La2Ti4Co3Ir (Amm2)

This crystal was derived from LaTi2Ir2 (I4/mmm) by replacing 75% of the Ir by Co in an ordered pattern.

Method
r2SCAN: meta-GGA DFT, gave the structure
PBEsol: plane-wave DFT, relaxed for itself
PET-OMat-S: machine-learned potential, relaxed for itself

Computing times, on virtual CPUs of a shared AMD EPYC server
Method | k-points | One run
r2SCAN | 6×5×6 | 2.2 min on 1 CPU
PBEsol | 6×5×6 | 90 s on 1 CPU
PET-OMat-S | n/a | under 1 s on 1 CPU
One run is the wall time to compute the 10-atom cell from scratch, at fixed geometry with those k-points, plus any analysis of its bands, orbitals and charges, which differs between methods.

The properties listed below are for a state with no moment on Co. The density of states is a broadened average over interpolated bands, and can be 20% or more from the value at the Fermi level itself.

Structure
data_La2Ti4Co3Ir
_symmetry_space_group_name_H-M 'Amm2'
_symmetry_Int_Tables_number 38
_cell_length_a 5.971
_cell_length_b 5.972
_cell_length_c 10.227
_cell_angle_alpha 90
_cell_angle_beta 90
_cell_angle_gamma 90
loop_
_atom_site_label
_atom_site_fract_x
_atom_site_fract_y
_atom_site_fract_z
Ti1 0.2549 0.2538 0.2476
La1 0 0 0.0005
La2 0.5 0 0.4983
Co1 0.5 0 0.1197
Co2 0 0 0.6299
Ir1 0 0 0.385
Co3 0.5 0 0.8763

Properties
Property | r2SCAN | PBEsol | PET-OMat-S
Formation energy (eV/atom) | −0.302 | −0.361 | −0.380
Volume per atom (Å³) | 18.24 | 17.71 | 18.52
Bulk modulus (GPa) | n/a | 122 | 98
Density of states within 0.4 eV of E_F (states/eV per atom) | 0.86 | 0.88 | n/a
Shear modulus (GPa) | n/a | 30 | 25
Debye temperature from elasticity (K) | n/a | 253 | 233

It has no band gap in r2SCAN, and the states at the Fermi level are mainly Ti d and La d.

Stability
At 0 K, r2SCAN finds no imaginary vibration at the zone centre.